Relaxed structures: CoPd2NiGe8

In CoPd2NiGe8, every Ni atom was replaced by Ru, Ir or Pt. Each began in the structure of CoPd2NiGe8, and the atoms and the lattice relaxed within its symmetry.

CoPd2RuGe8 (C2), relaxed in PBEsol (GPAW):
{"group": "C2", "cell": {"a": 5.841, "b": 11.332, "c": 5.777, "beta": 90.15}, "sites": [["Co", "2a", 0, 0.6101, 0], ["Ge", "4c", 0.1535, 0.5039, 0.3465], ["Ge", "4c", 0.1567, 0.0042, 0.1517], ["Ge", "4c", 0.2307, 0.7456, 0.7578], ["Ge", "4c", 0.2326, 0.7463, 0.244], ["Pd", "2a", 0, 0.377, 0], ["Pd", "2b", 0, 0.1272, 0.5], ["Ru", "2b", 0, 0.8857, 0.5]]}

CoPd2IrGe8 (C2), relaxed in PBEsol (GPAW):
{"group": "C2", "cell": {"a": 5.856, "b": 11.342, "c": 5.803, "beta": 90.07}, "sites": [["Co", "2a", 0, 0.612, 0], ["Ge", "4c", 0.1491, 0.5039, 0.3445], ["Ge", "4c", 0.1573, 0.0042, 0.1483], ["Ge", "4c", 0.2347, 0.7459, 0.758], ["Ge", "4c", 0.2354, 0.7457, 0.2424], ["Ir", "2b", 0, 0.8848, 0.5], ["Pd", "2a", 0, 0.3785, 0], ["Pd", "2b", 0, 0.1252, 0.5]]}

CoPd2PtGe8 (C2), relaxed in PBEsol (GPAW):
{"group": "C2", "cell": {"a": 5.882, "b": 11.369, "c": 5.86, "beta": 90.08}, "sites": [["Co", "2a", 0, 0.3878, 0], ["Ge", "4c", 0.1441, 0.4933, 0.659], ["Ge", "4c", 0.1592, 0.9936, 0.8557], ["Ge", "4c", 0.2378, 0.2561, 0.7612], ["Ge", "4c", 0.2394, 0.2554, 0.2411], ["Pd", "2a", 0, 0.6204, 0], ["Pd", "2b", 0, 0.8782, 0.5], ["Pt", "2b", 0, 0.1169, 0.5]]}
